Relaxed structures: InGaSe3

A uniaxial stress strained a sheet of InGaSe3 in its plane, at right angles to a shortest lattice vector. Positive strain is tensile. The atoms and the rest of the lattice relaxed, so that the only stress is the imposed one.

A sheet of InGaSe3, -2% uniaxial strain in its plane, at right angles to a shortest lattice vector, relaxed in PBE (VASP):
5
Lattice="0 4.015 0 -3.3831 -2.0075 0 0 0 19.5056" pbc="T T F"
Se -1.796 -0.803 6.463
Ga -2.909 1.205 7.56
Se -2.951 1.205 9.919
In -0.694 1.205 11.649
Se -1.799 -0.803 13.029

A sheet of InGaSe3, -1% uniaxial strain in its plane, at right angles to a shortest lattice vector, relaxed in PBE (VASP):
5
Lattice="0 4.0001 0 -3.4176 -2 0 0 0 19.5056" pbc="T T F"
Se -1.816 -0.8 6.469
Ga -2.949 1.2 7.562
Se -2.971 1.2 9.921
In -0.694 1.2 11.647
Se -1.822 -0.8 13.021

A sheet of InGaSe3, +1% uniaxial strain in its plane, at right angles to a shortest lattice vector, relaxed in PBE (VASP):
5
Lattice="0 3.973 0 -3.4866 -1.9865 0 0 0 19.5056" pbc="T T F"
Se -1.865 -0.795 6.483
Ga -3.033 1.192 7.565
Se -3.014 1.192 9.925
In -0.688 1.192 11.643
Se -1.86 -0.795 13.005

A sheet of InGaSe3, +2% uniaxial strain in its plane, at right angles to a shortest lattice vector, relaxed in PBE (VASP):
5
Lattice="0 3.9612 0 -3.5212 -1.9806 0 0 0 19.5056" pbc="T T F"
Se -1.888 -0.792 6.49
Ga -3.072 1.188 7.566
Se -3.038 1.188 9.927
In -0.686 1.188 11.641
Se -1.879 -0.792 12.997

A sheet of InGaSe3, +2% uniaxial strain in its plane, at right angles to a shortest lattice vector, other dimensions held, relaxed in PBE (VASP):
5
Lattice="0 3.9862 0 -3.5212 -1.9931 0 0 0 19.5056" pbc="T T F"
Se -1.885 -0.797 6.496
Ga -3.066 1.196 7.567
Se -3.042 1.196 9.929
In -0.691 1.196 11.639
Se -1.879 -0.797 12.989
